Relaxed structures: CaCuO2

One point defect at a time was put into CaCuO2: O vacancy; Ca vacancy; Ca-on-Cu antisite. The perfect cell has 32 atoms. Its lattice was held, and the atoms relaxed.

A neutral O vacancy in CaCuO2 (P4/mmm), 32-atom cell, relaxed in PBE (Quantum ESPRESSO):
{"group": "Immm", "cell": {"a": 7.754, "b": 7.754, "c": 12.804}, "sites": [["Ca", "8m", 0.2364, 0, 0.3701], ["Ca", "8m", 0.2466, 0, 0.1242], ["Cu", "4g", 0, 0.2578, 0], ["Cu", "4h", 0, 0.2469, 0.5], ["Cu", "8l", 0, 0.2522, 0.2452], ["O", "2a", 0, 0, 0], ["O", "2b", 0, 0.5, 0.5], ["O", "2c", 0, 0, 0.5], ["O", "4i", 0, 0, 0.2479], ["O", "4j", 0, 0.5, 0.2383], ["O", "8k", 0.25, 0.25, 0.25], ["O", "8n", 0.2415, 0.2669, 0]]}

A neutral Ca vacancy in CaCuO2 (P4/mmm), 32-atom cell, relaxed in PBE (Quantum ESPRESSO):
{"group": "I4/mmm", "cell": {"a": 7.754, "c": 12.804}, "sites": [["Ca", "2a", 0, 0, 0], ["Ca", "4c", 0, 0.5, 0], ["Ca", "4d", 0, 0.5, 0.25], ["Ca", "4e", 0, 0, 0.2612], ["Cu", "16m", 0.2464, 0.2464, 0.3817], ["O", "16n", 0, 0.2472, 0.1212], ["O", "16n", 0, 0.2623, 0.3657]]}

A neutral Ca-on-Cu antisite in CaCuO2 (P4/mmm), 32-atom cell, relaxed in PBE (Quantum ESPRESSO):
{"group": "I4mm", "cell": {"a": 7.754, "c": 12.804}, "sites": [["Ca", "2a", 0, 0, 0.9561], ["Ca", "8c", 0.2363, 0.2363, 0.3725], ["Ca", "8c", 0.2488, 0.2488, 0.124], ["Cu", "2a", 0, 0, 0.2469], ["Cu", "2a", 0, 0, 0.5069], ["Cu", "2a", 0, 0, 0.7387], ["Cu", "4b", 0, 0.5, 0.0038], ["Cu", "4b", 0, 0.5, 0.25], ["O", "8d", 0, 0.2481, 0.5004], ["O", "8d", 0, 0.2491, 0.7552], ["O", "8d", 0, 0.2494, 0.2501], ["O", "8d", 0, 0.2639, 0.0051]]}
